Relaxed structures: Sc2Pd5Au5

One point defect at a time was put into Sc2Pd5Au5: Pd vacancy (next to 5 Au, 4 Pd and 3 Sc); Au vacancy (next to 2 Au, 8 Pd and 2 Sc). The perfect cell has 36 atoms. Its lattice was held, and the atoms relaxed.

A neutral Pd vacancy (next to 5 Au, 4 Pd and 3 Sc) in Sc2Pd5Au5 (C2/m), 36-atom cell, relaxed in r2SCAN:
35
Lattice="6.124 5.9461 -0.0004 -6.124 5.9461 0.0004 -4.0564 0 8.1683" pbc="T T T"
Au -2.023 1.976 0.036
Pd -6.126 5.946 0.039
Au -2.023 9.916 0.036
Sc -0.016 1.961 2.126
Pd -1.966 3.959 2.055
Au 1.999 3.968 2.071
Au -4.121 5.946 2.089
Sc -0.029 5.946 2.082
Pd 4.192 5.946 2.115
Pd -1.966 7.933 2.055
Au 1.999 7.924 2.071
Sc -0.016 9.931 2.126
Au -2.013 1.953 4.088
Pd -4.045 3.975 4.07
Pd -0.004 3.953 4.085
Au -2.029 5.946 4.085
Pd 2.078 5.946 4.089
Pd -4.045 7.917 4.07
Pd -0.004 7.939 4.085
Au -2.013 9.939 4.088
Au -6.065 4.032 6.016
Au -6.065 7.86 6.016
Sc -4.051 1.994 6.088
Pd -2.084 3.95 6.113
Pd -8.237 5.946 6.123
Sc -4.032 5.946 6.066
Au 0.063 5.946 6.099
Pd -2.084 7.942 6.113
Sc -4.051 9.898 6.088
Au -2.029 1.981 8.145
Au -2.054 5.946 8.135
Au -2.029 9.911 8.145
Pd -4.069 3.948 8.166
Au -6.068 5.946 8.16
Pd -4.069 7.944 8.166

A neutral Pd vacancy (next to 5 Au, 4 Pd and 3 Sc) in Sc2Pd5Au5 (C2/m), 36-atom cell, relaxed in PBEsol:
35
Lattice="6.0666 5.9074 -0.0041 -6.0666 5.9074 0.0041 -4.0233 0 8.0801" pbc="T T T"
Au -2.008 1.965 0.03
Pd -6.067 5.907 0.039
Au -2.008 9.85 0.03
Pd -1.954 3.931 2.032
Au 1.984 3.94 2.046
Pd -1.954 7.884 2.032
Au 1.984 7.875 2.046
Sc -0.014 1.941 2.103
Au -4.067 5.907 2.062
Sc -0.025 5.907 2.058
Pd 4.131 5.907 2.076
Sc -0.014 9.873 2.103
Au -1.998 1.94 4.043
Pd -4.007 3.949 4.025
Pd -0.008 3.928 4.043
Au -2.01 5.907 4.042
Pd 2.058 5.907 4.039
Pd -4.007 7.866 4.025
Pd -0.008 7.887 4.043
Au -1.998 9.874 4.043
Sc -4.018 1.98 6.024
Pd -2.062 3.926 6.047
Au -6.021 3.996 5.965
Sc -4.009 5.907 5.999
Au 0.053 5.907 6.033
Au -6.021 7.818 5.965
Pd -2.062 7.889 6.047
Sc -4.018 9.835 6.024
Pd -8.151 5.907 6.061
Au -2.034 5.907 8.049
Au -2.012 1.968 8.062
Pd -4.034 3.924 8.077
Au -6.021 5.907 8.073
Pd -4.034 7.89 8.077
Au -2.012 9.847 8.062

A neutral Au vacancy (next to 2 Au, 8 Pd and 2 Sc) in Sc2Pd5Au5 (C2/m), 36-atom cell, relaxed in r2SCAN:
{"group": "C2/m", "cell": {"a": 12.248, "b": 11.892, "c": 9.12, "beta": 116.41}, "sites": [["Au", "4h", 0, 0.1645, 0.5], ["Au", "4i", 0.1611, 0.5, 0.9952], ["Au", "4i", 0.2409, 0.5, 0.7364], ["Au", "8j", 0.1655, 0.1654, 0], ["Au", "8j", 0.2438, 0.3372, 0.2529], ["Pd", "2a", 0, 0, 0], ["Pd", "4g", 0, 0.3339, 0], ["Pd", "4i", 0.0775, 0, 0.7487], ["Pd", "4i", 0.1681, 0, 0.4976], ["Pd", "8j", 0.0795, 0.3305, 0.7468], ["Pd", "8j", 0.1621, 0.3309, 0.5007], ["Sc", "4i", 0.0755, 0.5, 0.2786], ["Sc", "8j", 0.0837, 0.1655, 0.2543]]}

A neutral Au vacancy (next to 2 Au, 8 Pd and 2 Sc) in Sc2Pd5Au5 (C2/m), 36-atom cell, relaxed in PBEsol:
{"group": "C2/m", "cell": {"a": 12.133, "b": 11.815, "c": 9.026, "beta": 116.51}, "sites": [["Au", "4h", 0, 0.1645, 0.5], ["Au", "4i", 0.1621, 0.5, 0.9967], ["Au", "4i", 0.2414, 0.5, 0.7377], ["Au", "8j", 0.1659, 0.1656, 0.0003], ["Au", "8j", 0.2448, 0.3368, 0.2529], ["Pd", "2a", 0, 0, 0], ["Pd", "4g", 0, 0.3342, 0], ["Pd", "4i", 0.0782, 0, 0.7489], ["Pd", "4i", 0.1681, 0, 0.4983], ["Pd", "8j", 0.0802, 0.3305, 0.7476], ["Pd", "8j", 0.1624, 0.331, 0.5014], ["Sc", "4i", 0.0757, 0.5, 0.2771], ["Sc", "8j", 0.0841, 0.1657, 0.2542]]}
